Computed properties of LaZnGeI (R-3m)

The starting structure is a calculated one from the Alexandria database (agm005216590).

Method
The geometry is from HSE06+D3 (VASP, 500 eV cutoff) under symmetry constraints. Values from r2SCAN+D3(BJ) (VASP) and the machine-learned potential PET-OMat-S+D3(BJ) follow a separate relaxation.

Computing times, on virtual CPUs of a shared AMD EPYC server
Method | k-points | One run
HSE06+D3 (VASP) | 3×3×3 | 8.2 min on 16 CPUs
r2SCAN+D3(BJ) (VASP) | 6×6×6 | 4 min on 16 CPUs
OFR2 (VASP) | 6×6×6 | 29 min on 4 CPUs
PET-OMat-S+D3(BJ) | n/a | under 1 s on 1 CPU
One run is the wall time to compute the 8-atom cell from scratch, at fixed geometry with those k-points, plus any analysis of its bands, orbitals and charges, which differs between methods. Semilocal runs correct the energies, forces and stresses of HSE06+D3 (VASP) for a coarse k-mesh, and a single run's time leaves them out.

A machine-learned potential finds that this structure, once disturbed, distorts and gains at least 13 meV per atom. Spin-orbit coupling is left out of the properties listed below, though the crystal holds I. The formation energy's elemental references include the I2 molecule. HSE06+D3 (VASP): In tests on layered crystals, this functional mostly had a layer's own lattice within 1%, but put the layers 2 to 3% too far apart. The HSE06+D3 k-mesh is coarse, which can put its gap about 0.1 eV off.

Structure
The crystal is trigonal (R-3m). Its primitive cell in POSCAR format:
LaZnGeI
1.0
2.1717 -3.7615 0
2.1717 3.7615 0
-2.1717 1.2538 14.4494
Zn Ge I La
2 2 2 2
Direct
0.6215 0.3107 0.9322
0.3785 0.6893 0.0678
0.743 0.3715 0.1146
0.257 0.6285 0.8854
0.4166 0.2083 0.6249
0.5834 0.7917 0.3751
0.1521 0.076 0.2281
0.8479 0.924 0.7719

Properties
Property | HSE06+D3 | r2SCAN+D3(BJ) | PET-OMat-S+D3(BJ)
Band gap (eV) | 0.95 | 0.68 | n/a
Formation energy (eV/atom) | n/a | −1.097 | −0.976
Volume per atom (Å³) | 29.51 | 29.00 | 28.50
Harmonic-mean electron mass (m_e) | n/a | 0.565 | n/a
Harmonic-mean hole mass (m_e) | n/a | 0.47 | n/a

In HSE06+D3 the gap is indirect; the valence edge is mainly Ge p and La d.

Stability
At 0 K, PET-OMat-S+D3(BJ) finds a vibration that is very soft or unstable.